Crystal record: FeBi6Ti4O18 (Fmm2)

The starting structure is Materials Project mp-1208356.

Method
VASP relaxed the atoms and the lattice in PBE+U, with PBE PAW potentials (O, Ti_pv, Fe_pv, Bi), a 520 eV cutoff, Gaussian smearing of 0.05 eV, U = 5.3 eV on Fe d and 6×6×6 k-points along the computed cell's own vectors. r2SCAN was run once at that geometry, with no U, from the same starting spins. The spins are collinear and spin–orbit coupling is left out, so no moment has an orbital part. An atom's moment is the part within a sphere round it, so the atoms' moments needn't add up to the cell's. In a test, such moments on V to Ni lay typically 0.2 to 0.4 μB from measured ordered moments.

Computing times, on virtual CPUs of a shared server
Method | k-points | Work | Runs | Total CPU time
PBE+U (VASP) | 6×6×6 | 1 cell of 29 atoms, relaxed | 4 | 16 h
r2SCAN (VASP) | 6×6×6 | 1 cell of 29 atoms, fixed geometry | 1 | 6.3 h
A total includes any relaxation, mostly from another method's geometry, and further runs for band edges, spin states, other properties or references, whose cells and meshes can differ.

A machine-learned potential finds that the relaxed structure, once disturbed, distorts and gains about 20 meV per atom or more. The PBE+U formation energy is against the pure elements, each relaxed by the same method but with no U on Fe. It includes the fitted corrections of Wang et al. (2021) that the Materials Project uses: −0.687 eV for each O and −2.256 eV for each Fe. In a test on known compounds, such values lay typically 0.05 eV per atom from measured enthalpies, and over 0.18 in one case of ten. It doesn't show whether the crystal is stable against other compounds.

Results
Net spin moment of the 29-atom cell: PBE+U gives 4.00 μB, r2SCAN gives 4.11 μB
Formation energy: PBE+U gives −2.386 eV/atom
Volume: PBE+U gives 13.90 Å³ per atom

In PBE+U the state given has parallel spins, and a gap at the computed k-points. Its spins started with sizes of 0.6 μB on Ti and 5 μB on Fe. The crystal was relaxed from a start with parallel spins. No other order was tried, so the true one is left open. The relaxation kept the symmetry of the atoms and their starting spins. Any distortions of under 0.02 Å were then averaged out.

Structure
The crystal is orthorhombic (Fmm2). Its 29-atom cell in extended XYZ format, in Å:
29
Lattice="-2.8254 0 -2.9327 2.8254 0 -2.9327 -2.8254 -24.33 0" pbc="T T T"
O 0 -14.521 -3.009
O -2.825 -9.809 -3.009
O -2.825 -22.229 -0.281
O 0 -2.101 -0.281
O 1.244 0 -1.739
O -1.244 0 -1.739
O -1.46 -20.333 -1.71
O -1.366 -3.997 -1.71
O -1.46 -3.997 -4.643
O -1.366 -20.333 -4.643
O -1.447 -16.61 -1.628
O -1.378 -7.72 -1.628
O -1.447 -7.72 -4.56
O -1.378 -16.61 -4.56
O 0 -18.423 -3.217
O -2.825 -5.907 -3.217
O -1.413 -12.165 -0.975
O -1.413 -12.165 -3.908
Ti 0 -16.296 -2.81
Ti -2.825 -8.034 -2.81
Ti 0 -20.316 -2.818
Ti -2.825 -4.014 -2.818
Fe 0 0 -5.833
Bi 0 -10.921 -2.08
Bi -2.825 -13.409 -2.08
Bi 0 -6.115 -2.475
Bi -2.825 -18.215 -2.475
Bi 0 -1.823 -2.417
Bi -2.825 -22.507 -2.417

Spin moments in μB, in the same order of atoms:
PBE+U: 0.00 0.00 0.02 0.02 0.06 0.06 0.00 0.00 0.00 0.00 0.00 0.00 0.00 0.00 0.00 0.00 0.00 0.00 0.00 0.00 0.02 0.02 3.71 0.00 0.00 0.00 0.00 0.00 0.00
r2SCAN: 0.00 0.00 0.04 0.04 0.11 0.11 0.00 0.00 0.00 0.00 0.00 0.00 0.00 0.00 0.00 0.00 0.00 0.00 0.00 0.00 0.02 0.02 3.68 0.00 0.00 0.00 0.00 0.00 0.00